Relaxed structures from a DFT study of interstitial Ru in In2O3 (Ia-3)

They can include metastable forms and reference structures, such as a clean host or a free molecule. Learned potentials proposed many of the starting structures, and made any amorphous part.

A periodic cell (In64O96Ru, charge +3, atomic moments summing to 1 μB), relaxed in r2SCAN:
161
Lattice="-10.1568 -10.1568 0 -10.1568 0 -10.1568 0 -10.1568 -10.1568" pbc="T T T"
O -11.646 -11.569 -19.314
Ru -19.082 -19.082 -19.111
O -14.273 -13.824 -18.97
O -16.577 -16.22 -18.915
In -13.047 -15.259 -17.77
In -12.374 -10.168 -17.756
In -15.247 -12.707 -17.441
In -10.35 -7.483 -17.283
O -8.876 -9.161 -16.939
O -16.574 -14.294 -16.676
O -13.9 -11.144 -16.669
O -16.228 -18.907 -16.587
O -14.289 -16.678 -16.579
O -11.115 -11.564 -16.603
O -18.931 -16.581 -16.227
O -13.816 -13.906 -16.218
O -11.628 -8.801 -16.19
In -17.77 -13.054 -15.258
In -10.178 -10.165 -15.258
In -7.615 -7.941 -15.263
In -12.706 -17.444 -15.25
In -15.232 -15.237 -15.236
In -12.713 -12.37 -15.238
O -13.83 -18.971 -14.279
O -16.679 -16.575 -14.296
O -11.59 -13.905 -14.281
O -8.746 -11.491 -14.312
O -13.821 -8.84 -14.269
O -9.19 -8.729 -14.002
O -11.139 -16.673 -13.9
O -16.216 -13.822 -13.906
O -14.28 -11.593 -13.905
O -11.131 -6.519 -13.91
O -13.903 -16.22 -13.819
O -18.973 -14.272 -13.823
O -8.841 -14.274 -13.813
O -11.509 -11.129 -13.836
O -6.438 -9.189 -13.841
In -15.259 -17.772 -13.052
In -10.177 -12.701 -13.054
In -17.442 -15.249 -12.708
In -12.368 -15.24 -12.716
In -13.054 -10.176 -12.702
In -7.963 -10.177 -12.725
In -2.948 -10.168 -12.741
In -12.363 -5.092 -12.699
In -10.178 -17.763 -12.367
In -15.234 -12.72 -12.373
In -5.095 -12.697 -12.365
In -10.168 -7.633 -12.382
O -11.565 -19.322 -11.639
O -8.787 -16.231 -11.597
O -13.902 -14.286 -11.592
O -19.335 -11.618 -11.562
O -16.6 -11.125 -11.576
O -6.424 -11.143 -11.603
O -11.515 -9.195 -11.603
O -8.835 -6.056 -11.599
O -11.124 -13.843 -11.51
O -9.19 -11.604 -11.518
O -14.305 -8.742 -11.494
O -4.141 -8.738 -11.511
O -6.071 -6.513 -11.515
O -11.127 -3.636 -11.498
O -8.752 -8.833 -11.177
O -11.564 -16.606 -11.118
O -16.67 -13.902 -11.143
O -6.521 -13.912 -11.13
O -13.833 -11.514 -11.132
O -3.637 -11.497 -11.129
O -11.602 -6.423 -11.143
In -7.44 -17.296 -10.318
In -10.168 -15.266 -10.177
In -12.698 -13.06 -10.177
In -17.757 -12.365 -10.181
In -7.633 -12.386 -10.167
In -15.248 -10.178 -10.173
In -10.176 -10.184 -10.181
In -5.091 -10.173 -10.168
In -12.716 -7.965 -10.177
In -2.584 -7.951 -10.185
In -7.634 -7.295 -10.178
In -10.167 -5.086 -10.176
In -5.098 -5.093 -10.176
In -12.739 -2.944 -10.172
O -8.73 -14.017 -9.188
O -11.598 -11.525 -9.194
O -16.86 -8.86 -9.211
O -6.511 -8.834 -9.2
O -13.831 -6.433 -9.194
O -3.671 -6.426 -9.196
O -8.76 -3.661 -9.176
O -9.173 -16.973 -8.848
O -14.271 -13.816 -8.841
O -16.207 -11.612 -8.805
O -6.057 -11.602 -8.835
O -8.831 -11.184 -8.751
O -3.688 -9.178 -8.755
O -11.162 -8.757 -8.833
O -0.878 -8.803 -8.805
O -9.201 -6.496 -8.832
O -6.439 -6.057 -8.754
O -8.811 -0.821 -8.838
O -11.491 -14.321 -8.743
O -13.979 -9.192 -8.733
O -11.51 -4.143 -8.741
In -10.178 -12.731 -7.963
In -15.245 -7.614 -7.954
In -5.105 -7.628 -7.97
In -10.198 -2.586 -7.948
In -7.942 -15.264 -7.603
In -12.375 -10.172 -7.634
In -7.296 -10.181 -7.631
In -7.972 -5.097 -7.627
In -2.932 -5.072 -7.639
In -17.281 -10.295 -7.5
In -10.174 -7.633 -7.296
In -5.055 -2.588 -7.269
O -13.915 -11.128 -6.522
O -8.832 -9.204 -6.496
O -11.511 -6.072 -6.512
O -6.437 -4.121 -6.518
O -9.19 -13.839 -6.435
O -11.143 -11.607 -6.423
O -6.06 -8.756 -6.436
O -4.133 -6.517 -6.432
O -1.421 -5.955 -6.438
O -9.199 -3.669 -6.426
O -6.512 -11.516 -6.069
O -11.596 -8.837 -6.056
O -8.751 -6.439 -6.058
O -3.666 -3.75 -6.049
O -6.46 -1.398 -5.977
In -12.704 -12.363 -5.094
In -10.177 -10.169 -5.087
In -5.09 -10.177 -5.098
In -7.626 -7.972 -5.098
In -10.174 -5.099 -5.091
In -5.099 -5.092 -5.094
In -7.642 -2.92 -5.074
In -5.059 -0.006 -5.058
In -2.6 -7.262 -5.044
In -0.01 -5.051 -5.05
O -8.743 -11.515 -4.144
O -6.52 -6.434 -4.122
O -1.455 -3.748 -4.109
O -6.051 -3.656 -3.754
O -4.117 -1.45 -3.754
O -6.426 -9.198 -3.669
O -9.172 -8.764 -3.659
O -3.755 -6.043 -3.658
O -11.504 -11.126 -3.641
In -10.174 -12.734 -2.941
In -5.071 -7.641 -2.925
In -7.944 -10.207 -2.594
In -7.267 -5.05 -2.59
O -3.75 -4.106 -1.454
O -5.945 -6.433 -1.416
O -8.812 -8.821 -0.813
In -0.334 -0.306 -0.295
In -5.048 -5.046 -0.006

A periodic cell (In64O96Ru, charge +5, atomic moments summing to 2.8 μB), relaxed in r2SCAN:
161
Lattice="-10.1568 -10.1568 0 -10.1568 0 -10.1568 0 -10.1568 -10.1568" pbc="T T T"
In -15.192 -15.194 -20.309
O -11.632 -11.586 -19.301
Ru -19.116 -19.115 -19.116
O -14.267 -13.823 -18.953
O -16.575 -16.227 -18.89
In -12.369 -10.19 -17.754
In -13.038 -15.247 -17.748
In -15.232 -12.69 -17.432
In -10.314 -7.435 -17.235
O -8.843 -9.146 -17.084
O -16.54 -14.273 -16.651
O -13.886 -11.131 -16.657
O -16.228 -18.89 -16.575
O -11.101 -11.552 -16.596
O -14.273 -16.65 -16.54
O -18.89 -16.575 -16.227
O -13.798 -13.885 -16.207
O -11.581 -8.792 -16.236
In -12.69 -17.432 -15.232
In -15.201 -15.2 -15.2
In -17.748 -13.038 -15.247
In -12.713 -12.362 -15.214
In -10.198 -10.171 -15.218
In -5.038 -10.152 -15.192
In -7.573 -7.899 -15.215
O -13.823 -18.953 -14.267
O -16.65 -16.54 -14.272
O -11.574 -13.891 -14.275
O -8.74 -11.481 -14.321
O -13.795 -8.831 -14.273
O -9.178 -8.722 -14.034
O -11.131 -16.657 -13.886
O -16.207 -13.798 -13.885
O -14.276 -11.574 -13.891
O -11.116 -6.517 -13.918
O -13.885 -16.207 -13.797
O -18.954 -14.267 -13.823
O -8.832 -14.273 -13.795
O -11.51 -11.126 -13.819
O -6.426 -9.172 -13.831
In -15.247 -17.747 -13.037
In -10.163 -12.694 -13.048
In -17.432 -15.232 -12.69
In -12.362 -15.214 -12.712
In -13.05 -10.163 -12.693
In -7.949 -10.174 -12.721
In -2.962 -10.166 -12.747
In -12.358 -5.086 -12.695
In -10.19 -17.754 -12.369
In -15.214 -12.712 -12.362
In -5.086 -12.696 -12.358
In -10.163 -7.623 -12.377
O -11.587 -19.301 -11.632
O -8.792 -16.236 -11.582
O -13.891 -14.275 -11.574
O -19.301 -11.632 -11.587
O -16.596 -11.102 -11.552
O -6.41 -11.144 -11.599
O -11.517 -9.18 -11.595
O -8.826 -6.047 -11.595
O -11.126 -13.82 -11.509
O -9.18 -11.594 -11.516
O -14.322 -8.739 -11.481
O -4.157 -8.745 -11.513
O -6.061 -6.498 -11.5
O -11.116 -3.61 -11.49
O -8.748 -8.826 -11.183
O -11.552 -16.597 -11.102
O -16.657 -13.886 -11.131
O -6.517 -13.918 -11.116
O -13.82 -11.51 -11.125
O -3.61 -11.49 -11.116
O -11.599 -6.41 -11.144
In -7.435 -17.236 -10.314
In -10.171 -15.22 -10.197
In -12.694 -13.049 -10.163
In -17.754 -12.369 -10.19
In -7.623 -12.377 -10.163
In -15.22 -10.197 -10.171
In -10.173 -10.172 -10.172
In -5.082 -10.179 -10.156
In -12.721 -7.949 -10.174
In -2.635 -7.914 -10.235
In -7.623 -7.293 -10.171
In -10.157 -5.081 -10.18
In -5.096 -5.079 -10.163
In -12.747 -2.961 -10.166
O -8.722 -14.033 -9.177
O -11.595 -11.517 -9.18
O -6.484 -8.828 -9.191
O -13.832 -6.426 -9.173
O -3.666 -6.411 -9.189
O -8.767 -3.622 -9.161
O -17.082 -8.843 -9.147
O -8.849 -0.736 -8.899
O -9.147 -17.082 -8.843
O -14.274 -13.794 -8.832
O -16.236 -11.582 -8.792
O -6.047 -11.595 -8.827
O -3.622 -9.161 -8.767
O -0.737 -8.899 -8.849
O -11.183 -8.748 -8.826
O -9.192 -6.483 -8.829
O -11.482 -14.321 -8.739
O -8.826 -11.182 -8.747
O -14.033 -9.177 -8.722
O -6.43 -6.048 -8.744
O -11.513 -4.156 -8.745
In -5.094 -7.617 -7.959
In -10.175 -12.721 -7.949
In -15.216 -7.573 -7.9
In -10.236 -2.635 -7.914
In -7.9 -15.215 -7.573
In -12.378 -10.163 -7.623
In -7.293 -10.171 -7.623
In -7.96 -5.094 -7.617
In -2.927 -5.057 -7.634
In -17.236 -10.314 -7.436
In -10.171 -7.623 -7.294
In -5.044 -2.59 -7.25
O -13.918 -11.116 -6.517
O -8.829 -9.191 -6.484
O -11.501 -6.061 -6.498
O -6.43 -4.112 -6.509
O -9.173 -13.832 -6.426
O -11.144 -11.6 -6.41
O -6.048 -8.745 -6.429
O -4.112 -6.508 -6.43
O -1.405 -5.937 -6.435
O -9.19 -3.666 -6.411
O -6.498 -11.501 -6.062
O -11.595 -8.827 -6.048
O -8.745 -6.43 -6.048
O -3.652 -3.747 -6.04
O -6.436 -1.405 -5.937
In -12.696 -12.358 -5.086
In -10.18 -10.156 -5.082
In -5.08 -10.163 -5.096
In -7.618 -7.96 -5.094
In -10.163 -5.096 -5.079
In -5.087 -5.087 -5.087
In -7.635 -2.927 -5.057
In -10.152 -15.192 -5.038
In -2.59 -7.25 -5.043
O -8.745 -11.513 -4.157
O -6.509 -6.43 -4.112
O -1.449 -3.748 -4.106
O -6.412 -9.189 -3.666
O -3.747 -6.04 -3.651
O -6.041 -3.652 -3.747
O -4.106 -1.449 -3.748
O -11.49 -11.116 -3.611
O -9.162 -8.767 -3.622
In -10.166 -12.747 -2.961
In -5.058 -7.634 -2.927
In -7.914 -10.236 -2.635
In -7.251 -5.043 -2.59
O -5.936 -6.435 -1.404
O -3.748 -4.106 -1.449
O -8.899 -8.849 -0.737
In -0.423 -0.423 -0.423

A periodic cell (In32O48Ru, charge +4, atomic moments summing to 1.9 μB), relaxed in r2SCAN:
81
Lattice="0 0 -10.1568 0 10.1568 0 10.1568 0 0" pbc="T T T"
O 3.649 1.26 -9.223
O 6.516 3.705 -9.193
O 8.673 8.833 -9.198
O 1.558 6.463 -9.043
O 6.11 6.47 -8.856
O 6.371 0.908 -8.761
O 9.169 1.415 -8.816
O 0.979 3.627 -8.823
O 3.788 4.017 -8.766
O 8.841 6 -8.758
O 3.907 8.405 -8.776
O 1.364 9.035 -8.589
In 5.133 2.502 -7.965
In 9.864 7.611 -7.932
In 7.926 0.058 -7.6
In 2.77 0.256 -7.624
In 2.281 4.826 -7.616
In 7.286 5.018 -7.641
Ru 2.526 7.619 -7.625
In 10.078 2.575 -7.276
In 5.344 7.62 -7.309
O 3.687 6.205 -6.647
O 1.266 1.063 -6.471
O 8.841 4.167 -6.48
O 1.147 6.821 -6.475
O 6.368 9.232 -6.485
O 4.076 1.451 -6.417
O 6.043 3.661 -6.424
O 9.101 8.761 -6.384
O 3.488 8.775 -6.208
O 8.695 1.37 -6.047
O 1.406 3.817 -6.017
O 6.538 6.4 -6.043
In 5.073 0.065 -5.081
In 7.616 2.897 -5.053
In 5.14 5.067 -5.064
In 10.103 0.042 -5.044
In 2.502 2.228 -5.028
In 10.147 5.063 -5.004
In 7.588 7.97 -5.016
In 2.604 7.359 -4.795
O 3.666 3.762 -4.162
O 6.493 1.35 -4.122
O 8.744 6.423 -4.111
O 1.399 8.871 -4.048
O 4.165 6.465 -3.757
O 5.978 8.748 -3.767
O 3.719 0.972 -3.672
O 0.948 1.455 -3.719
O 9.185 3.651 -3.723
O 6.427 4.11 -3.646
O 1.341 6.062 -3.649
O 8.781 9.197 -3.639
In 5.09 2.542 -2.904
In 10.097 7.638 -2.881
In 7.242 0.02 -2.553
In 2.88 5.005 -2.563
In 2.175 0.069 -2.522
In 7.97 5.056 -2.53
In 10.122 2.533 -2.179
In 5.116 7.593 -2.205
O 8.785 0.965 -1.437
O 6.026 1.423 -1.36
O 4.107 3.619 -1.363
O 1.336 4.104 -1.413
O 6.432 6.035 -1.445
O 3.714 9.169 -1.438
O 9.234 6.485 -1.319
O 0.89 8.768 -1.329
O 8.719 3.725 -0.961
O 3.658 6.359 -1.039
O 6.467 8.808 -0.974
O 1.39 1.314 -0.921
In 2.451 7.868 -0.297
In 5.063 0.011 -0.079
In 2.553 2.85 -0.054
In 7.623 7.262 -0.069
In 10.075 0.008 -0.018
In 7.596 2.178 -0.03
In 5.11 5.033 -0.04
In 10.139 5.013 -0.004

A periodic cell (In32O48Ru, charge +5, net moment 3 μB), relaxed in HSE06:
81
Lattice="0 0 -10.1568 0 10.1568 0 10.1568 0 0" pbc="T T T"
In 5.114 5.132 -10.155
O 6.473 3.74 -9.172
O 1.402 6.417 -9.158
O 8.691 8.711 -9.151
O 3.21 1.325 -9.148
Ru 1.196 1.196 -8.967
O 1.314 9.436 -8.92
O 6.418 1.005 -8.761
O 9.435 1.242 -8.849
O 1.015 3.208 -8.837
O 8.827 5.954 -8.755
O 6.056 6.505 -8.806
O 4.088 8.743 -8.799
O 3.737 4.109 -8.737
In 5.102 2.594 -7.898
In 10.067 7.497 -7.905
In 2.266 5.102 -7.568
In 7.245 5.091 -7.604
In 7.945 10.123 -7.606
In 3.09 10.017 -7.447
In 5.131 7.585 -7.248
In 10.017 2.716 -7.073
O 1.326 1.016 -6.957
O 3.769 6.054 -6.491
O 6.424 9.199 -6.506
O 4.109 1.425 -6.425
O 6.055 3.671 -6.394
O 8.765 4.203 -6.423
O 0.991 6.473 -6.423
O 9.199 8.748 -6.434
O 8.745 1.363 -6.074
O 1.426 3.737 -6.053
O 6.522 6.428 -6.046
O 3.74 8.765 -5.959
In 2.595 2.265 -5.059
In 2.559 7.244 -5.071
In 7.608 7.953 -5.065
In 10.092 10.144 -5.053
In 5.133 0.007 -5.049
In 7.585 2.914 -5.033
In 0.008 5.113 -5.03
In 5.113 5.113 -5.05
O 1.408 8.826 -4.208
O 6.506 1.356 -4.107
O 3.672 3.769 -4.108
O 8.727 6.422 -4.113
O 3.741 0.991 -3.689
O 1.005 1.402 -3.746
O 9.2 3.656 -3.739
O 1.357 6.055 -3.657
O 4.117 6.521 -3.734
O 6.05 8.727 -3.74
O 6.429 4.116 -3.641
O 8.813 9.195 -3.627
In 10.147 7.575 -2.97
In 5.092 2.559 -2.918
In 2.258 10.066 -2.665
In 2.915 5.13 -2.578
In 7.954 5.097 -2.555
In 7.193 10.147 -2.586
In 10.124 2.557 -2.219
In 5.098 7.608 -2.209
O 8.712 1.011 -1.473
O 1.012 8.69 -1.451
O 4.204 3.74 -1.398
O 1.364 4.088 -1.419
O 6.423 6.049 -1.435
O 3.729 9.198 -1.414
O 5.956 1.408 -1.336
O 9.197 6.535 -1.35
O 8.749 3.728 -0.965
O 3.657 6.424 -0.964
O 6.536 8.813 -0.966
O 1.245 1.313 -0.727
In 9.74 9.739 -0.423
In 7.498 2.257 -0.096
In 2.717 3.089 -0.146
In 10.145 5.108 -0.07
In 7.576 7.192 -0.015
In 2.557 7.944 -0.039
In 5.108 10.093 -0.018

A periodic cell (In32O48Ru, charge +4, net moment 2 μB), relaxed in HSE06:
81
Lattice="0 0 -10.1568 0 10.1568 0 10.1568 0 0" pbc="T T T"
O 3.356 1.31 -9.183
O 6.473 3.733 -9.177
O 1.405 6.407 -9.162
O 8.679 8.708 -9.152
Ru 1.21 1.231 -8.965
O 1.352 9.345 -8.891
O 6.422 1.002 -8.756
O 9.355 1.293 -8.817
O 0.986 3.326 -8.842
O 6.064 6.496 -8.808
O 4.135 8.715 -8.813
O 3.744 4.126 -8.729
O 8.829 5.96 -8.745
In 5.088 2.574 -7.918
In 10.095 7.522 -7.926
In 2.242 5.087 -7.575
In 7.242 5.084 -7.608
In 7.959 10.139 -7.611
In 3.078 10.004 -7.505
In 5.131 7.584 -7.254
In 9.989 2.718 -7.116
O 1.323 1.036 -6.965
O 3.758 6.046 -6.492
O 6.436 9.2 -6.506
O 4.098 1.411 -6.43
O 6.044 3.662 -6.402
O 8.751 4.203 -6.412
O 0.982 6.466 -6.426
O 9.206 8.752 -6.44
O 8.747 1.367 -6.043
O 1.407 3.726 -6.044
O 6.514 6.427 -6.045
O 3.729 8.767 -5.982
In 5.126 0.005 -5.063
In 2.591 2.257 -5.073
In 5.105 5.106 -5.056
In 2.556 7.242 -5.083
In 7.61 7.956 -5.074
In 10.09 10.148 -5.057
In 7.582 2.91 -5.03
In 0.004 5.107 -5.03
O 1.404 8.822 -4.221
O 6.5 1.351 -4.105
O 3.67 3.762 -4.107
O 8.724 6.421 -4.111
O 3.737 0.988 -3.696
O 1.008 1.394 -3.739
O 9.199 3.654 -3.73
O 1.353 6.06 -3.657
O 4.113 6.518 -3.734
O 6.044 8.729 -3.743
O 6.427 4.117 -3.643
O 8.804 9.188 -3.643
In 10.139 7.578 -2.955
In 5.09 2.555 -2.911
In 2.253 10.055 -2.678
In 2.908 5.128 -2.57
In 7.202 10.143 -2.577
In 7.958 5.088 -2.547
In 10.129 2.551 -2.211
In 5.089 7.614 -2.205
O 8.732 0.989 -1.469
O 0.995 8.709 -1.459
O 4.197 3.739 -1.393
O 1.369 4.087 -1.424
O 6.423 6.05 -1.437
O 3.717 9.198 -1.425
O 5.975 1.415 -1.338
O 9.198 6.511 -1.346
O 8.746 3.716 -0.966
O 3.655 6.431 -0.962
O 6.514 8.812 -0.968
O 1.253 1.347 -0.718
In 9.795 9.784 -0.336
In 7.528 2.235 -0.068
In 2.716 3.087 -0.115
In 5.113 5.131 0.001
In 10.148 5.08 -0.044
In 7.58 7.2 -0.017
In 2.551 7.956 -0.024
In 5.085 10.121 -0.017

A periodic cell (In32O48Ru, charge +3, net moment 1 μB), relaxed in HSE06:
81
Lattice="0 0 -10.1568 0 10.1568 0 10.1568 0 0" pbc="T T T"
O 3.446 1.318 -9.188
O 6.491 3.74 -9.176
O 1.419 6.409 -9.16
O 8.697 8.741 -9.157
Ru 1.241 1.234 -8.948
O 9.299 1.35 -8.791
O 1 3.344 -8.836
O 3.744 4.12 -8.754
O 6.07 6.503 -8.808
O 4.129 8.722 -8.795
O 1.365 9.343 -8.831
O 6.416 1.001 -8.742
O 8.839 5.99 -8.738
In 5.078 2.566 -7.936
In 10.126 7.566 -7.934
In 7.961 0.004 -7.597
In 2.234 5.071 -7.589
In 7.251 5.091 -7.61
In 3.057 10.034 -7.493
In 5.127 7.59 -7.251
In 9.99 2.681 -7.112
O 1.306 1.007 -6.786
O 3.751 6.045 -6.5
O 6.434 9.202 -6.497
O 4.111 1.413 -6.418
O 6.04 3.662 -6.411
O 8.758 4.197 -6.421
O 0.988 6.489 -6.426
O 9.205 8.755 -6.436
O 1.396 3.742 -6.052
O 8.717 1.371 -6.016
O 6.515 6.43 -6.042
O 3.726 8.773 -5.98
In 10.141 0.004 -5.086
In 2.565 2.234 -5.091
In 5.095 5.097 -5.067
In 2.552 7.257 -5.074
In 7.622 7.969 -5.073
In 5.118 0.004 -5.048
In 7.581 2.915 -5.028
In 0.003 5.119 -5.039
O 1.423 8.835 -4.164
O 6.496 1.353 -4.096
O 3.658 3.752 -4.12
O 8.73 6.433 -4.102
O 3.735 0.989 -3.674
O 1.005 1.417 -3.739
O 9.202 3.666 -3.724
O 1.353 6.067 -3.658
O 4.119 6.518 -3.736
O 6.057 8.732 -3.734
O 6.427 4.124 -3.645
O 8.822 9.205 -3.648
In 5.092 2.551 -2.91
In 10.149 7.601 -2.938
In 2.912 5.128 -2.575
In 2.233 10.12 -2.598
In 7.222 10.152 -2.566
In 7.969 5.09 -2.538
In 10.155 2.561 -2.2
In 5.093 7.623 -2.198
O 8.755 1 -1.464
O 4.206 3.744 -1.404
O 1.382 4.112 -1.423
O 6.434 6.06 -1.432
O 0.993 8.711 -1.407
O 3.727 9.198 -1.412
O 6.007 1.427 -1.33
O 9.211 6.51 -1.338
O 8.758 3.726 -0.96
O 3.665 6.435 -0.963
O 6.519 8.821 -0.96
O 1.354 1.355 -0.807
In 9.842 9.86 -0.291
In 2.721 3.037 -0.146
In 7.575 2.226 -0.027
In 0.004 5.069 -0.019
In 5.121 5.126 0
In 7.601 7.218 -0.013
In 2.565 7.959 -0.009
In 5.082 10.143 -0.007

A periodic cell (In32O48Ru, charge +2), relaxed in HSE06:
81
Lattice="0 0 -10.1568 0 10.1568 0 10.1568 0 0" pbc="T T T"
In 2.561 7.961 -10.151
O 3.502 1.318 -9.188
O 6.494 3.736 -9.183
O 1.422 6.416 -9.168
O 8.701 8.768 -9.167
Ru 1.243 1.242 -8.92
O 9.262 1.386 -8.79
O 0.974 3.499 -8.844
O 3.743 4.114 -8.762
O 6.067 6.499 -8.813
O 4.137 8.717 -8.79
O 1.373 9.261 -8.778
O 6.417 0.994 -8.742
O 8.832 6.019 -8.735
In 5.064 2.55 -7.953
In 10.149 7.598 -7.945
In 7.962 0.011 -7.602
In 2.211 5.063 -7.612
In 7.257 5.085 -7.619
In 3.021 10.026 -7.494
In 5.121 7.586 -7.255
In 10.026 2.668 -7.141
O 1.318 0.974 -6.663
O 3.741 6.037 -6.51
O 6.434 9.197 -6.499
O 4.114 1.4 -6.42
O 6.037 3.652 -6.422
O 8.766 4.184 -6.435
O 0.98 6.493 -6.426
O 9.194 8.749 -6.431
O 8.717 1.372 -6.026
O 1.401 3.743 -6.049
O 6.513 6.42 -6.043
O 3.728 8.765 -5.978
In 5.115 0.002 -5.05
In 10.155 0.006 -5.093
In 2.55 2.21 -5.099
In 5.084 5.083 -5.079
In 2.544 7.256 -5.077
In 7.625 7.965 -5.076
In 7.586 2.908 -5.042
In 0.003 5.112 -5.048
O 6.5 1.349 -4.096
O 3.652 3.74 -4.126
O 8.73 6.43 -4.103
O 1.428 8.831 -4.143
O 3.738 0.98 -3.669
O 0.995 1.421 -3.746
O 9.198 3.663 -3.729
O 6.421 4.119 -3.65
O 1.35 6.067 -3.663
O 4.12 6.512 -3.742
O 6.061 8.729 -3.732
O 8.824 9.204 -3.651
In 5.086 2.544 -2.906
In 10.152 7.606 -2.928
In 2.909 5.12 -2.577
In 2.218 10.149 -2.564
In 7.235 10.151 -2.556
In 7.966 5.085 -2.538
In 0.012 2.56 -2.201
In 5.087 7.624 -2.197
O 8.77 0.995 -1.462
O 4.185 3.728 -1.397
O 1.373 4.136 -1.445
O 6.431 6.06 -1.433
O 0.997 8.7 -1.394
O 3.732 9.193 -1.413
O 6.02 1.427 -1.332
O 9.205 6.511 -1.339
O 8.75 3.731 -0.969
O 3.664 6.433 -0.966
O 6.512 8.823 -0.958
O 1.387 1.372 -0.901
In 9.91 9.909 -0.253
In 2.669 3.021 -0.136
In 7.599 2.217 -0.014
In 0.007 5.07 -0.008
In 5.113 5.114 -0.003
In 7.606 7.234 -0.011
In 5.071 10.155 0

A periodic cell (In32O48Ru, charge +1, net moment 1 μB), relaxed in HSE06:
81
Lattice="0 0 -10.1568 0 10.1568 0 10.1568 0 0" pbc="T T T"
In 2.562 7.959 -10.154
O 3.498 1.315 -9.186
O 6.495 3.739 -9.183
O 1.424 6.415 -9.166
O 8.697 8.767 -9.163
Ru 1.245 1.244 -8.918
O 9.261 1.381 -8.793
O 0.976 3.497 -8.847
O 3.746 4.115 -8.761
O 6.067 6.5 -8.813
O 4.136 8.716 -8.791
O 1.369 9.26 -8.781
O 6.416 0.996 -8.74
O 8.832 6.016 -8.736
In 5.065 2.552 -7.95
In 10.147 7.596 -7.944
In 7.96 0.008 -7.601
In 2.213 5.065 -7.61
In 7.258 5.086 -7.618
In 3.022 10.023 -7.491
In 5.122 7.586 -7.255
In 10.024 2.672 -7.141
O 1.316 0.976 -6.665
O 3.743 6.038 -6.508
O 6.432 9.196 -6.497
O 4.115 1.401 -6.417
O 6.038 3.654 -6.42
O 8.765 4.185 -6.434
O 0.98 6.495 -6.423
O 9.194 8.749 -6.429
O 8.716 1.371 -6.027
O 1.402 3.745 -6.048
O 6.513 6.421 -6.043
O 3.729 8.764 -5.977
In 10.153 0.006 -5.091
In 2.553 2.213 -5.097
In 5.085 5.085 -5.078
In 2.545 7.257 -5.076
In 7.625 7.966 -5.076
In 5.115 0.002 -5.049
In 7.587 2.907 -5.041
In 0.003 5.113 -5.048
O 6.501 1.349 -4.096
O 3.655 3.743 -4.125
O 8.729 6.43 -4.103
O 1.427 8.831 -4.146
O 3.74 0.979 -3.667
O 0.997 1.423 -3.747
O 9.197 3.665 -3.731
O 6.422 4.119 -3.651
O 1.35 6.067 -3.663
O 4.12 6.512 -3.741
O 6.06 8.728 -3.732
O 8.822 9.203 -3.65
In 5.087 2.544 -2.905
In 10.151 7.606 -2.928
In 2.908 5.121 -2.576
In 2.219 10.147 -2.566
In 7.235 10.151 -2.556
In 7.967 5.086 -2.538
In 0.009 2.561 -2.204
In 5.087 7.624 -2.197
O 8.768 0.999 -1.466
O 4.186 3.728 -1.398
O 1.372 4.135 -1.447
O 6.431 6.059 -1.434
O 1 8.696 -1.395
O 3.734 9.193 -1.414
O 6.017 1.426 -1.331
O 9.204 6.512 -1.341
O 8.749 3.734 -0.969
O 3.666 6.431 -0.966
O 6.513 8.822 -0.959
O 1.382 1.369 -0.902
In 9.904 9.903 -0.259
In 2.672 3.021 -0.139
In 7.597 2.218 -0.016
In 0.007 5.072 -0.01
In 5.114 5.114 -0.004
In 7.607 7.234 -0.012
In 5.072 10.152 0

A periodic cell (In32O48Ru, charge +5, net moment 3 μB), relaxed in DD-RSH-CAM:
81
Lattice="0 0 -10.1568 0 10.1568 0 10.1568 0 0" pbc="T T T"
O 6.462 3.737 -9.174
O 1.39 6.426 -9.156
O 8.7 8.698 -9.159
O 3.193 1.345 -9.14
Ru 1.197 1.196 -8.966
O 1.333 9.456 -8.95
O 6.427 1.007 -8.773
O 9.456 1.213 -8.83
O 1.023 3.19 -8.817
O 8.816 5.95 -8.763
O 6.059 6.497 -8.803
O 4.098 8.756 -8.808
O 3.736 4.124 -8.73
In 5.113 2.608 -7.893
In 10.051 7.476 -7.902
In 2.271 5.113 -7.555
In 7.249 5.088 -7.6
In 7.951 10.114 -7.606
In 3.116 10.039 -7.462
In 5.133 7.588 -7.251
O 1.347 1.024 -6.974
In 10.039 2.701 -7.048
O 3.768 6.065 -6.478
O 6.432 9.195 -6.501
O 4.125 1.432 -6.426
O 6.066 3.684 -6.395
O 8.771 4.186 -6.421
O 0.989 6.461 -6.425
O 9.196 8.745 -6.439
O 8.758 1.354 -6.065
O 1.433 3.736 -6.038
O 6.515 6.431 -6.05
O 3.742 8.771 -5.976
In 5.136 0.006 -5.053
In 2.563 7.248 -5.074
In 7.603 7.948 -5.067
In 2.609 2.27 -5.048
In 7.588 2.911 -5.031
In 0.006 5.109 -5.027
In 5.115 5.114 -5.048
In 10.079 10.13 -5.038
O 1.4 8.815 -4.211
O 6.498 1.36 -4.104
O 3.685 3.768 -4.097
O 8.733 6.422 -4.113
O 3.738 0.989 -3.7
O 1.007 1.39 -3.737
O 9.195 3.661 -3.731
O 1.361 6.058 -3.666
O 4.114 6.514 -3.731
O 6.05 8.733 -3.74
O 6.432 4.113 -3.648
O 8.802 9.178 -3.635
In 10.148 7.569 -2.967
In 5.09 2.562 -2.914
In 2.261 10.05 -2.685
In 2.912 5.132 -2.575
In 7.949 5.096 -2.559
In 7.195 10.147 -2.592
In 10.115 2.557 -2.213
In 5.096 7.603 -2.213
O 8.7 1.003 -1.464
O 1.004 8.699 -1.463
O 4.187 3.742 -1.391
O 1.355 4.097 -1.406
O 6.423 6.049 -1.43
O 9.18 6.527 -1.36
O 3.723 9.195 -1.418
O 5.952 1.399 -1.347
O 8.745 3.723 -0.968
O 3.662 6.432 -0.968
O 6.527 8.802 -0.983
O 1.215 1.333 -0.707
In 9.755 9.754 -0.408
In 7.478 2.26 -0.112
In 2.702 3.114 -0.124
In 10.131 5.123 -0.083
In 5.11 5.135 0
In 7.57 7.195 -0.015
In 2.557 7.949 -0.048
In 5.123 10.08 -0.032
